Crystal record: RbLiTi4O8 (F-43m)

This crystal was modelled from KLiTi4O8 (F-43m; itself made from LiTi2O4 by substitution) by replacing K by Rb.

VASP relaxed the cell in PBE, with PBE PAW potentials (Li_sv, O, Ti_sv, Rb_sv), a 520 eV cutoff, Gaussian smearing of 0.1 eV. A copy was also relaxed with the machine-learned potential MACE-MPA-0.

Computing times, on virtual CPUs of a shared server
Method | k-points | One run
PBE (VASP) | 6×6×6 | 3.7 min on 2 CPUs
MACE-MPA-0 | n/a | under 1 s on 1 CPU
One run is the wall time to compute the 14-atom cell from scratch, at fixed geometry with those k-points, plus any analysis of its bands, orbitals and charges, which differs between methods.

The density of states is a broadened average over interpolated bands, and can be 20% or more from the value at the Fermi level itself. PBE often misses the gap of magnetic compounds like this one. The spins were started parallel, and another order may lie lower.

Property | PBE | MACE-MPA-0
Formation energy (eV/atom) | −2.607 | −2.744
Spin moment per atom (μB) | 0.05 | n/a
Volume per atom (Å³) | 12.48 | 12.48
Bulk modulus (GPa) | n/a | 135
Density of states within 0.4 eV of E_F (states/eV per atom) | 0.38 | n/a

It has no band gap in PBE, and the states at the Fermi level are mainly Ti d.

At 0 K, MACE-MPA-0 finds no imaginary vibration at the zone centre.

The crystal is cubic (F-43m). Its primitive cell in extended XYZ format, in Å:
14
Lattice="4.4373 0 4.4373 0 -4.4373 4.4373 4.4373 -4.4373 0" pbc="T T T"
Li 0 0 0
O 3.566 -5.308 5.308
O 7.622 -7.622 7.622
O 7.622 -5.69 5.69
O 5.308 -3.566 5.308
O 3.566 -3.566 3.566
O 5.69 -5.69 7.622
O 5.69 -7.622 5.69
O 5.308 -5.308 3.566
Rb 2.219 -2.219 2.219
Ti 5.543 -5.543 5.543
Ti 3.331 -5.543 3.331
Ti 3.331 -3.331 5.543
Ti 5.543 -3.331 3.331